Relaxed structures: Cd3S2Se

Biaxial strain was applied to Cd3S2Se in the (001) plane. Positive strain is tensile. Indices refer to the conventional cell of the ordered crystal (P2/m). On the cubic axes of the simpler crystal in which S and Se aren't told apart, (001) is of the type {111}. The atoms and the rest of the lattice relaxed, so that the only stress is the imposed one.

Cd3S2Se (P2/m), relaxed in PBEsol (Quantum ESPRESSO):
{"group": "P2/m", "cell": {"a": 6.726, "b": 3.873, "c": 9.51, "beta": 90.0}, "sites": [["Cd", "1b", 0, 0.5, 0], ["Cd", "1d", 0.5, 0, 0], ["Cd", "2m", 0.1603, 0, 0.6601], ["Cd", "2n", 0.3272, 0.5, 0.3357], ["S", "1f", 0, 0.5, 0.5], ["S", "1g", 0.5, 0, 0.5], ["S", "2m", 0.165, 0, 0.1715], ["Se", "2n", 0.3311, 0.5, 0.8326]]}

Cd3S2Se (P2/m), -0.8% biaxial strain in the (001) plane, relaxed in PBEsol (Quantum ESPRESSO):
{"group": "P2/m", "cell": {"a": 6.672, "b": 3.842, "c": 9.584, "beta": 90.0}, "sites": [["Cd", "1b", 0, 0.5, 0], ["Cd", "1d", 0.5, 0, 0], ["Cd", "2m", 0.1604, 0, 0.66], ["Cd", "2n", 0.3272, 0.5, 0.3357], ["S", "1f", 0, 0.5, 0.5], ["S", "1g", 0.5, 0, 0.5], ["S", "2m", 0.1649, 0, 0.1714], ["Se", "2n", 0.3313, 0.5, 0.8325]]}

Cd3S2Se (P2/m), -1.6% biaxial strain in the (001) plane, relaxed in PBEsol (Quantum ESPRESSO):
{"group": "P2/m", "cell": {"a": 6.618, "b": 3.811, "c": 9.657, "beta": 90.0}, "sites": [["Cd", "1b", 0, 0.5, 0], ["Cd", "1d", 0.5, 0, 0], ["Cd", "2m", 0.1605, 0, 0.66], ["Cd", "2n", 0.3273, 0.5, 0.3357], ["S", "1f", 0, 0.5, 0.5], ["S", "1g", 0.5, 0, 0.5], ["S", "2m", 0.1648, 0, 0.1713], ["Se", "2n", 0.3315, 0.5, 0.8325]]}

Cd3S2Se (P2/m), -2.4% biaxial strain in the (001) plane, relaxed in PBEsol (Quantum ESPRESSO):
{"group": "P2/m", "cell": {"a": 6.564, "b": 3.78, "c": 9.733, "beta": 90.01}, "sites": [["Cd", "1b", 0, 0.5, 0], ["Cd", "1d", 0.5, 0, 0], ["Cd", "2m", 0.1606, 0, 0.66], ["Cd", "2n", 0.3273, 0.5, 0.3356], ["S", "1f", 0, 0.5, 0.5], ["S", "1g", 0.5, 0, 0.5], ["S", "2m", 0.1647, 0, 0.1712], ["Se", "2n", 0.3316, 0.5, 0.8324]]}

Cd3S2Se (P2/m), -2.4% biaxial strain in the (001) plane, other dimensions held, relaxed in PBEsol (Quantum ESPRESSO):
{"group": "P2/m", "cell": {"a": 6.564, "b": 3.78, "c": 9.509, "beta": 90.0}, "sites": [["Cd", "1b", 0, 0.5, 0], ["Cd", "1d", 0.5, 0, 0], ["Cd", "2m", 0.1607, 0, 0.6601], ["Cd", "2n", 0.3274, 0.5, 0.3357], ["S", "1f", 0, 0.5, 0.5], ["S", "1g", 0.5, 0, 0.5], ["S", "2m", 0.1649, 0, 0.1703], ["Se", "2n", 0.332, 0.5, 0.8317]]}
